Computed properties of TaMo3SeS5Te2 (Cm)

This crystal was derived from TaMo3Se6Te2 (Cm; itself made from MoSe2 by substitution) by replacing 83.3% of the Se by S in an ordered pattern.

Structure relaxed by r2SCAN+D3(BJ) in our DFT code. Also run on that structure: the hybrid HSE06+D3(BJ) (our DFT code). Relaxed separately: rVV10 (our DFT code).

Computing times, on virtual CPUs of a shared AMD EPYC server
Method | k-points | One run
r2SCAN+D3(BJ) (our DFT code) | 9×5×9 | 3 min on 2 CPUs
r2SCAN+D3(BJ) (VASP) | 9×5×9 | not given
rVV10 (our DFT code) | 9×5×9 | 2 min on 2 CPUs
r2SCAN (our DFT code) | 9×5×9 | 2.3 min on 4 CPUs
HSE06+D3(BJ) (our DFT code) | 9×5×9 | 2.2 min on 16 CPUs
One run is the wall time to compute the 12-atom cell from scratch, at fixed geometry with those k-points, plus any analysis of its bands, orbitals and charges, which differs between methods.

The formation energy's elemental references include the S8 molecule. HSE06+D3(BJ) tends to make a metal's bands too wide and its moments too large, so a GGA is often nearer to measurement. The density of states is a broadened average over interpolated bands, and can be 20% or more from the value at the Fermi level itself.

data_TaMo3SeS5Te2
_symmetry_space_group_name_H-M 'Cm'
_symmetry_Int_Tables_number 8
_cell_length_a 26.616
_cell_length_b 3.266
_cell_length_c 5.731
_cell_angle_alpha 90
_cell_angle_beta 100.2
_cell_angle_gamma 90
loop_
_atom_site_label
_atom_site_fract_x
_atom_site_fract_y
_atom_site_fract_z
S1 0.5611 0 0.8858
Se1 0.3099 0 0.0052
S2 0.6781 0 0.9862
S3 0.4321 0 0.1027
S4 0.0631 0 0.3933
S5 0.8198 0 0.5093
Mo1 0.1205 0 0.7785
Mo2 0.8752 0 0.2195
Mo3 0.3751 0 0.7284
Te1 0.1977 0 0.5132
Te2 0.9483 0 0.6156
Ta1 0.6189 0 0.2624

Its r2SCAN+D3(BJ) energy of mixing from TaMo3Se6Te2 and TaMo3S6Te2 in the Cm structure is −7 meV/atom.

Property | Method and value
Formation energy (eV/atom) | r2SCAN+D3(BJ) gives −0.860, rVV10 gives −0.745
Volume per atom (Å³) | r2SCAN+D3(BJ) gives 20.43, rVV10 gives 21.24
Density of states within 0.4 eV of E_F (states/eV per atom) | r2SCAN+D3(BJ) gives 0.30, HSE06+D3(BJ) gives 0.22, rVV10 gives 0.36

It has no band gap in r2SCAN+D3(BJ), and the states at the Fermi level are mainly Mo d and Ta d. It has none in HSE06+D3(BJ) either.